Relaxed structures: MnFe3F8

One point defect at a time was put into MnFe3F8: F vacancy (site 1 of 3); Fe vacancy (site 1 of 2); Mn-on-Fe antisite (site 1 of 2). The perfect cell has 24 atoms. Its lattice was held, and the atoms relaxed.

MnFe3F8 (Cmmm), spin-polarized, not the ground state, relaxed in PBEsol (GPAW):
{"group": "Cmmm", "cell": {"a": 6.677, "b": 6.705, "c": 6.632}, "sites": [["F", "4g", 0.1908, 0.5, 0], ["F", "4h", 0.1983, 0.5, 0.5], ["F", "8n", 0, 0.2016, 0.2531], ["Fe", "2d", 0, 0, 0.5], ["Fe", "4l", 0, 0.5, 0.2512], ["Mn", "2a", 0, 0, 0]]}

A neutral F vacancy (site 1 of 3) in MnFe3F8 (Cmmm), 24-atom cell, spin-polarized, not the ground state, relaxed in PBEsol (GPAW):
{"group": "Imm2", "cell": {"a": 6.705, "b": 13.264, "c": 6.677}, "sites": [["F", "2a", 0, 0, 0.3119], ["F", "2a", 0, 0, 0.6876], ["F", "2b", 0, 0.5, 0.7087], ["F", "4d", 0, 0.2539, 0.7019], ["F", "4d", 0, 0.2561, 0.2958], ["F", "8e", 0.1988, 0.3772, 0.0144], ["F", "8e", 0.2063, 0.1233, 0.988], ["Fe", "4d", 0, 0.1307, 0.5033], ["Fe", "4d", 0, 0.2482, 0.9961], ["Fe", "4d", 0, 0.4056, 0.4684], ["Mn", "2a", 0, 0, 0.0002], ["Mn", "2b", 0, 0.5, 0.0419]]}

A neutral Fe vacancy (site 1 of 2) in MnFe3F8 (Cmmm), 24-atom cell, spin-polarized, not the ground state, relaxed in PBEsol (GPAW):
23
Lattice="0 6.6775 0 -6.7051 0 0 3.3526 -3.3388 6.6322" pbc="T T T"
Mn 0 0 0.115
F -4.706 3.339 1.745
F -1.999 3.339 1.745
Fe 0 3.339 1.677
F -5.439 0 1.771
F -1.266 0 1.771
Fe 0 0 3.237
F 0 2.061 3.363
Fe -3.353 3.339 3.372
F 0 4.617 3.363
F -3.353 -1.427 3.539
F -3.353 1.427 3.539
F -1.323 0 4.805
F 1.323 0 4.805
Fe -3.353 0 4.877
F -2.023 3.339 4.971
Fe 0 3.339 5.004
F 2.023 3.339 4.971
F 0 -1.963 6.349
F 0 1.963 6.349
F -3.353 -1.209 6.593
Mn 0 0 6.631
F -3.353 1.209 6.593

A neutral Mn-on-Fe antisite (site 1 of 2) in MnFe3F8 (Cmmm), 24-atom cell, spin-polarized, not the ground state, relaxed in PBEsol (GPAW):
24
Lattice="0 6.6775 0 -6.7051 0 0 3.3526 -3.3388 6.6322" pbc="T T T"
F 0 2.071 0
F 0 4.606 0
F -5.406 0 1.68
Mn -3.353 0 1.674
F -1.299 0 1.68
F -4.696 3.339 1.681
F -2.009 3.339 1.681
Fe 0 3.339 1.665
F -3.353 -1.355 3.336
Fe 0 0 3.319
F -3.353 1.355 3.336
F 0 2.018 3.314
Fe -3.353 3.339 3.331
F 0 4.66 3.314
F -1.356 0 4.946
F 1.356 0 4.946
Fe -3.353 0 4.974
F -1.998 3.339 4.959
Fe 0 3.339 4.953
F 1.998 3.339 4.959
Mn 3.353 -3.339 6.631
F 0 -2.047 6.611
Mn 0 0 6.617
F 0 2.047 6.611
